Magnetic moments of CdS2V2O10 (Fddd)

The starting structure is that of CdV2P2O10 (Fdd2), with P replaced by S.

Method
VASP relaxed the atoms and the lattice in PBE+U, with PBE PAW potentials (O, S, V_pv, Cd), a 520 eV cutoff, Gaussian smearing of 0.05 eV, U = 3.25 eV on V d and 4×4×4 k-points along the computed cell's own vectors. r2SCAN was run once at that geometry, with no U, from the same starting spins. The spins are collinear and spin–orbit coupling is left out, so no moment has an orbital part. An atom's moment is the part within a sphere round it, so the atoms' moments needn't add up to the cell's. In a test, such moments on V to Ni lay typically 0.2 to 0.4 μB from measured ordered moments. In a test, a search of spin orders like the one below ended with antiparallel spins for three in four known antiferromagnets, and with parallel ones for seven in eight ferromagnets.

Computing times, on virtual CPUs of a shared server
Method | k-points | Work | Runs | Total CPU time
PBE+U (VASP) | 4×4×4 | 1 cell of 30 atoms, relaxed | 7 | 9.7 h
r2SCAN (VASP) | 4×4×4 | 1 cell of 30 atoms, fixed geometry | 1 | 2.2 h
A total includes any relaxation, mostly from another method's geometry, and further runs for band edges, spin states, other properties or references, whose cells and meshes can differ.

In a metal, r2SCAN tends to overstate moments. The PBE+U formation energy is against the pure elements, each relaxed by the same method but with no U on V. It includes the fitted corrections of Wang et al. (2021) that the Materials Project uses: −0.687 eV for each O and −1.700 eV for each V. In a test on known compounds, such values lay typically 0.05 eV per atom from measured enthalpies, and over 0.18 in one case of ten. It doesn't show whether the crystal is stable against other compounds.

Structure
The crystal is orthorhombic (Fddd). Its 30-atom cell in POSCAR format:
CdS2V2O10
1.0
0 8.2033 3.7884
5.8796 0 3.7884
5.8796 8.2033 0
O S V Cd
20 4 4 2
Direct
0.6119 0.3318 0.8745
0.6245 0.9047 0.3891
0.1683 0.8609 0.3453
0.309 0.9908 0.9894
0.9759 0.6972 0.3226
0.2606 0.5393 0.941
0.653 0.8334 0.6666
0.3755 0.0681 0.6381
0.8334 0.653 0.847
0.9908 0.309 0.7107
0.5393 0.2606 0.2592
0.5834 0.403 0.597
0.3318 0.6119 0.1819
0.0681 0.3755 0.9182
0.2457 0.9274 0.5528
0.403 0.5834 0.4166
0.9047 0.6245 0.0817
0.6972 0.9759 0.0043
0.8609 0.1683 0.6255
0.9274 0.2457 0.2741
0.7898 0.1967 0.8033
0.0398 0.4467 0.0533
0.1967 0.7898 0.2102
0.4467 0.0398 0.4602
0.6182 0.1182 0.6318
0.6182 0.6182 0.1318
0.1182 0.6182 0.6318
0.6182 0.6182 0.6318
0.9932 0.9932 0.0068
0.2432 0.2432 0.2568

Spin moments in μB, in the same order of atoms:
PBE+U: 0.00 0.00 0.00 0.00 0.00 0.00 −0.19 0.00 −0.19 0.00 0.00 −0.19 0.00 0.00 0.00 −0.19 0.00 0.00 0.00 0.00 0.01 0.01 0.01 0.01 1.95 1.95 1.95 1.95 0.01 0.01
r2SCAN: 0.00 0.00 0.00 0.00 0.00 0.00 −0.18 0.00 −0.18 0.00 0.00 −0.18 0.00 0.00 0.00 −0.18 0.00 0.00 0.00 0.00 0.01 0.01 0.01 0.01 1.88 1.88 1.88 1.88 0.02 0.02

Results
Net spin moment of the 30-atom cell: PBE+U gives 7.55 μB, r2SCAN gives 7.52 μB
Formation energy: PBE+U gives −1.934 eV/atom
Volume: PBE+U gives 12.18 Å³ per atom

In PBE+U the state given has parallel spins, and no gap or one of under 0.1 eV. Its spins started with sizes of 3 μB on V. The crystal was first relaxed from a start with parallel spins, and two other patterns of signs were then tried at that geometry. The first state is the one given. The nearest other had antiparallel spins that cancel, and lay 22 meV per atom of V above it. An order that wasn't tried may lie lower. The relaxation kept the symmetry of the atoms and their starting spins. Any distortions of under 0.02 Å were then averaged out. The crystal started in the space group Fdd2 and ended in Fddd.